Tetragonal AgMnSe2 from first principles

This crystal was modelled from AgFeS2 (I-42d) by replacing S by Se, then replacing Fe by Mn.

How was it computed?
Our DFT code relaxed the cell in r2SCAN, with our DFT code's soft PAW datasets, plane waves to 500 eV, Gaussian smearing of 0.1 eV. A copy was also relaxed with the hybrid HSE06 (our DFT code) and PBEsol (VASP).

Computing times, on virtual CPUs of a shared AMD EPYC server
Method | k-points | One run
r2SCAN (our DFT code) | 9×9×9 | 3.9 min on 2 CPUs
PBEsol (VASP) | 9×9×9 | not given
HSE06 (our DFT code) | 9×9×9 | 4.5 min on 16 CPUs
HSEsol (our DFT code) | 9×9×9 | 4.1 min on 16 CPUs
PBEsol+DMFT (w2dynamics) | 6×6×6 | not given
One run is the wall time to compute the 8-atom cell from scratch, at fixed geometry with those k-points, plus any analysis of its bands, orbitals and charges, which differs between methods. DMFT's k-points and times are for primitive cells, which can have fewer atoms, and one run covers its bands and all the iterations of its loop.

r2SCAN tends to overstate a metal's moments. The formation energy's elemental references include antiferromagnetic fcc Mn. HSE06 tends to make a metal's bands too wide and its moments too large, so a GGA is often nearer to measurement. The density of states is a broadened average over interpolated bands, and can be 20% or more from the value at the Fermi level itself. Bulk AgMnSe2 was computed with one antiparallel order, which can lower its symmetry. At its relaxed geometry under PBEsol, the parallel order ends about 75 meV per magnetic atom lower, so the moment, gap and stability given are not the ground state's. That test may not hold for r2SCAN, which finds much larger moments.

What does the calculation predict?
Property | r2SCAN | HSE06 | PBEsol
Formation energy (eV/atom) | −0.425 | n/a | −0.138
Spin moment per atom (μB) | 0.00 | 0.25 | 0.00
Volume per atom (Å³) | 25.04 | n/a | 23.18
Density of states at E_F (states/eV per atom) | 0.91 | 0.34 | 0.78

It has no band gap in r2SCAN, and the states at the Fermi level are mainly Se p and Mn d. It has none in HSE06 or HSEsol either. Dynamical mean-field theory (PBEsol+DMFT in w2dynamics; U = 6 eV and J = 0.76 eV on Mn d; a static U of 3 eV on Se p) describes the paramagnet at 600 K. Such results depend on U and J, and some true Mott insulators stay metals. The paramagnet is a bad metal, in which d electrons of Mn scatter too strongly to form quasiparticles, so it has no mass enhancement. It has unscreened d moments of up to 4.4 μB.

What is known of its stability?
At 0 K, the machine-learned potential MACE-MPA-0 finds no imaginary vibration in a supercell of 64 atoms.

Where are the atoms?
data_AgMnSe2
_symmetry_space_group_name_H-M 'I-42d'
_symmetry_Int_Tables_number 122
_cell_length_a 5.754
_cell_length_b 5.754
_cell_length_c 12.102
_cell_angle_alpha 90
_cell_angle_beta 90
_cell_angle_gamma 90
loop_
_atom_site_label
_atom_site_fract_x
_atom_site_fract_y
_atom_site_fract_z
Se1 0.25 0.2285 0.375
Mn1 0 0 0.5
Ag1 0 0 0